Relaxed structures: KMg4SbBi2

A uniaxial stress strained KMg4SbBi2 along [001]. Positive strain is tensile. Indices refer to the conventional cell of the ordered crystal (P4/mmm). The atoms and the rest of the lattice relaxed, so that the only stress is the imposed one.

KMg4SbBi2 (P4/mmm), relaxed in HSE06 (our DFT code):
{"group": "P4/mmm", "cell": {"a": 4.742, "c": 11.218}, "sites": [["Bi", "2h", 0.5, 0.5, 0.1901], ["K", "1a", 0, 0, 0], ["Mg", "4i", 0, 0.5, 0.3373], ["Sb", "1b", 0, 0, 0.5]]}

KMg4SbBi2 (P4/mmm), relaxed in PBEsol+D3(BJ) (VASP):
{"group": "P4/mmm", "cell": {"a": 4.635, "c": 10.769}, "sites": [["Bi", "2h", 0.5, 0.5, 0.1754], ["K", "1a", 0, 0, 0], ["Mg", "4i", 0, 0.5, 0.333], ["Sb", "1b", 0, 0, 0.5]]}

KMg4SbBi2 (P4/mmm), relaxed in LAK (VASP):
{"group": "P4/mmm", "cell": {"a": 4.769, "c": 11.377}, "sites": [["Bi", "2h", 0.5, 0.5, 0.1867], ["K", "1a", 0, 0, 0], ["Mg", "4i", 0, 0.5, 0.3376], ["Sb", "1b", 0, 0, 0.5]]}

KMg4SbBi2 (P4/mmm), relaxed in TM (VASP):
{"group": "P4/mmm", "cell": {"a": 4.678, "c": 11.029}, "sites": [["Bi", "2h", 0.5, 0.5, 0.1814], ["K", "1a", 0, 0, 0], ["Mg", "4i", 0, 0.5, 0.3352], ["Sb", "1b", 0, 0, 0.5]]}

KMg4SbBi2 (P4/mmm), relaxed in WC (SIESTA):
{"group": "P4/mmm", "cell": {"a": 4.733, "c": 11.102}, "sites": [["Bi", "2h", 0.5, 0.5, 0.1814], ["K", "1a", 0, 0, 0], ["Mg", "4i", 0, 0.5, 0.3346], ["Sb", "1b", 0, 0, 0.5]]}

KMg4SbBi2 (P4/mmm), +0.8% uniaxial strain along [001], relaxed in HSE06 (our DFT code):
{"group": "P4/mmm", "cell": {"a": 4.738, "c": 11.309}, "sites": [["Bi", "2h", 0.5, 0.5, 0.1915], ["K", "1a", 0, 0, 0], ["Mg", "4i", 0, 0.5, 0.338], ["Sb", "1b", 0, 0, 0.5]]}

KMg4SbBi2 (P4/mmm), +0.8% uniaxial strain along [001], relaxed in PBEsol (our DFT code):
{"group": "P4/mmm", "cell": {"a": 4.712, "c": 11.122}, "sites": [["Bi", "2h", 0.5, 0.5, 0.1846], ["K", "1a", 0, 0, 0], ["Mg", "4i", 0, 0.5, 0.3357], ["Sb", "1b", 0, 0, 0.5]]}

KMg4SbBi2 (P4/mmm), +0.8% uniaxial strain along [001], relaxed in r2SCAN (our DFT code):
{"group": "P4/mmm", "cell": {"a": 4.736, "c": 11.287}, "sites": [["Bi", "2h", 0.5, 0.5, 0.191], ["K", "1a", 0, 0, 0], ["Mg", "4i", 0, 0.5, 0.3376], ["Sb", "1b", 0, 0, 0.5]]}

KMg4SbBi2 (P4/mmm), +0.8% uniaxial strain along [001], relaxed in PBEsol+D3(BJ) (VASP):
{"group": "P4/mmm", "cell": {"a": 4.628, "c": 10.855}, "sites": [["Bi", "2h", 0.5, 0.5, 0.1763], ["K", "1a", 0, 0, 0], ["Mg", "4i", 0, 0.5, 0.3333], ["Sb", "1b", 0, 0, 0.5]]}

KMg4SbBi2 (P4/mmm), +0.8% uniaxial strain along [001], relaxed in LAK (VASP):
{"group": "P4/mmm", "cell": {"a": 4.763, "c": 11.469}, "sites": [["Bi", "2h", 0.5, 0.5, 0.188], ["K", "1a", 0, 0, 0], ["Mg", "4i", 0, 0.5, 0.3382], ["Sb", "1b", 0, 0, 0.5]]}

KMg4SbBi2 (P4/mmm), +0.8% uniaxial strain along [001], relaxed in TM (VASP):
{"group": "P4/mmm", "cell": {"a": 4.672, "c": 11.117}, "sites": [["Bi", "2h", 0.5, 0.5, 0.1825], ["K", "1a", 0, 0, 0], ["Mg", "4i", 0, 0.5, 0.3357], ["Sb", "1b", 0, 0, 0.5]]}

KMg4SbBi2 (P4/mmm), +0.8% uniaxial strain along [001], relaxed in WC (SIESTA):
{"group": "P4/mmm", "cell": {"a": 4.727, "c": 11.189}, "sites": [["Bi", "2h", 0.5, 0.5, 0.1824], ["K", "1a", 0, 0, 0], ["Mg", "4i", 0, 0.5, 0.335], ["Sb", "1b", 0, 0, 0.5]]}

KMg4SbBi2 (P4/mmm), +1.6% uniaxial strain along [001], relaxed in HSE06 (our DFT code):
{"group": "P4/mmm", "cell": {"a": 4.734, "c": 11.398}, "sites": [["Bi", "2h", 0.5, 0.5, 0.1929], ["K", "1a", 0, 0, 0], ["Mg", "4i", 0, 0.5, 0.3386], ["Sb", "1b", 0, 0, 0.5]]}

KMg4SbBi2 (P4/mmm), +1.6% uniaxial strain along [001], relaxed in PBEsol (our DFT code):
{"group": "P4/mmm", "cell": {"a": 4.707, "c": 11.21}, "sites": [["Bi", "2h", 0.5, 0.5, 0.1859], ["K", "1a", 0, 0, 0], ["Mg", "4i", 0, 0.5, 0.3363], ["Sb", "1b", 0, 0, 0.5]]}

KMg4SbBi2 (P4/mmm), +1.6% uniaxial strain along [001], relaxed in r2SCAN (our DFT code):
{"group": "P4/mmm", "cell": {"a": 4.732, "c": 11.377}, "sites": [["Bi", "2h", 0.5, 0.5, 0.1924], ["K", "1a", 0, 0, 0], ["Mg", "4i", 0, 0.5, 0.3382], ["Sb", "1b", 0, 0, 0.5]]}

KMg4SbBi2 (P4/mmm), +1.6% uniaxial strain along [001], relaxed in PBEsol+D3(BJ) (VASP):
{"group": "P4/mmm", "cell": {"a": 4.621, "c": 10.941}, "sites": [["Bi", "2h", 0.5, 0.5, 0.1773], ["K", "1a", 0, 0, 0], ["Mg", "4i", 0, 0.5, 0.3337], ["Sb", "1b", 0, 0, 0.5]]}

KMg4SbBi2 (P4/mmm), +1.6% uniaxial strain along [001], relaxed in LAK (VASP):
{"group": "P4/mmm", "cell": {"a": 4.759, "c": 11.56}, "sites": [["Bi", "2h", 0.5, 0.5, 0.1893], ["K", "1a", 0, 0, 0], ["Mg", "4i", 0, 0.5, 0.3388], ["Sb", "1b", 0, 0, 0.5]]}

KMg4SbBi2 (P4/mmm), +1.6% uniaxial strain along [001], relaxed in TM (VASP):
{"group": "P4/mmm", "cell": {"a": 4.666, "c": 11.205}, "sites": [["Bi", "2h", 0.5, 0.5, 0.1838], ["K", "1a", 0, 0, 0], ["Mg", "4i", 0, 0.5, 0.3362], ["Sb", "1b", 0, 0, 0.5]]}

KMg4SbBi2 (P4/mmm), +1.6% uniaxial strain along [001], relaxed in WC (SIESTA):
{"group": "P4/mmm", "cell": {"a": 4.722, "c": 11.278}, "sites": [["Bi", "2h", 0.5, 0.5, 0.1837], ["K", "1a", 0, 0, 0], ["Mg", "4i", 0, 0.5, 0.3355], ["Sb", "1b", 0, 0, 0.5]]}

KMg4SbBi2 (P4/mmm), +2.4% uniaxial strain along [001], relaxed in HSE06 (our DFT code):
{"group": "P4/mmm", "cell": {"a": 4.73, "c": 11.488}, "sites": [["Bi", "2h", 0.5, 0.5, 0.1944], ["K", "1a", 0, 0, 0], ["Mg", "4i", 0, 0.5, 0.3393], ["Sb", "1b", 0, 0, 0.5]]}

KMg4SbBi2 (P4/mmm), +2.4% uniaxial strain along [001], relaxed in PBEsol (our DFT code):
{"group": "P4/mmm", "cell": {"a": 4.702, "c": 11.298}, "sites": [["Bi", "2h", 0.5, 0.5, 0.1874], ["K", "1a", 0, 0, 0], ["Mg", "4i", 0, 0.5, 0.3369], ["Sb", "1b", 0, 0, 0.5]]}

KMg4SbBi2 (P4/mmm), +2.4% uniaxial strain along [001], relaxed in r2SCAN (our DFT code):
{"group": "P4/mmm", "cell": {"a": 4.728, "c": 11.466}, "sites": [["Bi", "2h", 0.5, 0.5, 0.1939], ["K", "1a", 0, 0, 0], ["Mg", "4i", 0, 0.5, 0.3389], ["Sb", "1b", 0, 0, 0.5]]}

KMg4SbBi2 (P4/mmm), +2.4% uniaxial strain along [001], relaxed in PBEsol+D3(BJ) (VASP):
{"group": "P4/mmm", "cell": {"a": 4.615, "c": 11.027}, "sites": [["Bi", "2h", 0.5, 0.5, 0.1784], ["K", "1a", 0, 0, 0], ["Mg", "4i", 0, 0.5, 0.3342], ["Sb", "1b", 0, 0, 0.5]]}

KMg4SbBi2 (P4/mmm), +2.4% uniaxial strain along [001], relaxed in LAK (VASP):
{"group": "P4/mmm", "cell": {"a": 4.754, "c": 11.651}, "sites": [["Bi", "2h", 0.5, 0.5, 0.1908], ["K", "1a", 0, 0, 0], ["Mg", "4i", 0, 0.5, 0.3394], ["Sb", "1b", 0, 0, 0.5]]}

KMg4SbBi2 (P4/mmm), +2.4% uniaxial strain along [001], relaxed in TM (VASP):
{"group": "P4/mmm", "cell": {"a": 4.661, "c": 11.293}, "sites": [["Bi", "2h", 0.5, 0.5, 0.1851], ["K", "1a", 0, 0, 0], ["Mg", "4i", 0, 0.5, 0.3367], ["Sb", "1b", 0, 0, 0.5]]}

KMg4SbBi2 (P4/mmm), +2.4% uniaxial strain along [001], relaxed in WC (SIESTA):
{"group": "P4/mmm", "cell": {"a": 4.718, "c": 11.367}, "sites": [["Bi", "2h", 0.5, 0.5, 0.1851], ["K", "1a", 0, 0, 0], ["Mg", "4i", 0, 0.5, 0.3362], ["Sb", "1b", 0, 0, 0.5]]}

KMg4SbBi2 (P4/mmm), +2.4% uniaxial strain along [001], other dimensions held, relaxed in HSE06 (our DFT code):
{"group": "P4/mmm", "cell": {"a": 4.742, "c": 11.488}, "sites": [["Bi", "2h", 0.5, 0.5, 0.195], ["K", "1a", 0, 0, 0], ["Mg", "4i", 0, 0.5, 0.3395], ["Sb", "1b", 0, 0, 0.5]]}

KMg4SbBi2 (P4/mmm), +2.4% uniaxial strain along [001], other dimensions held, relaxed in PBEsol (our DFT code):
{"group": "P4/mmm", "cell": {"a": 4.718, "c": 11.298}, "sites": [["Bi", "2h", 0.5, 0.5, 0.1881], ["K", "1a", 0, 0, 0], ["Mg", "4i", 0, 0.5, 0.3371], ["Sb", "1b", 0, 0, 0.5]]}

KMg4SbBi2 (P4/mmm), +2.4% uniaxial strain along [001], other dimensions held, relaxed in r2SCAN (our DFT code):
{"group": "P4/mmm", "cell": {"a": 4.741, "c": 11.466}, "sites": [["Bi", "2h", 0.5, 0.5, 0.1945], ["K", "1a", 0, 0, 0], ["Mg", "4i", 0, 0.5, 0.3391], ["Sb", "1b", 0, 0, 0.5]]}

KMg4SbBi2 (P4/mmm), +2.4% uniaxial strain along [001], other dimensions held, relaxed in PBEsol+D3(BJ) (VASP):
{"group": "P4/mmm", "cell": {"a": 4.635, "c": 11.027}, "sites": [["Bi", "2h", 0.5, 0.5, 0.1792], ["K", "1a", 0, 0, 0], ["Mg", "4i", 0, 0.5, 0.3344], ["Sb", "1b", 0, 0, 0.5]]}

KMg4SbBi2 (P4/mmm), +2.4% uniaxial strain along [001], other dimensions held, relaxed in LAK (VASP):
{"group": "P4/mmm", "cell": {"a": 4.769, "c": 11.651}, "sites": [["Bi", "2h", 0.5, 0.5, 0.1913], ["K", "1a", 0, 0, 0], ["Mg", "4i", 0, 0.5, 0.3396], ["Sb", "1b", 0, 0, 0.5]]}

KMg4SbBi2 (P4/mmm), +2.4% uniaxial strain along [001], other dimensions held, relaxed in TM (VASP):
{"group": "P4/mmm", "cell": {"a": 4.678, "c": 11.293}, "sites": [["Bi", "2h", 0.5, 0.5, 0.1859], ["K", "1a", 0, 0, 0], ["Mg", "4i", 0, 0.5, 0.337], ["Sb", "1b", 0, 0, 0.5]]}

KMg4SbBi2 (P4/mmm), +2.4% uniaxial strain along [001], other dimensions held, relaxed in WC (SIESTA):
{"group": "P4/mmm", "cell": {"a": 4.733, "c": 11.367}, "sites": [["Bi", "2h", 0.5, 0.5, 0.1859], ["K", "1a", 0, 0, 0], ["Mg", "4i", 0, 0.5, 0.3365], ["Sb", "1b", 0, 0, 0.5]]}
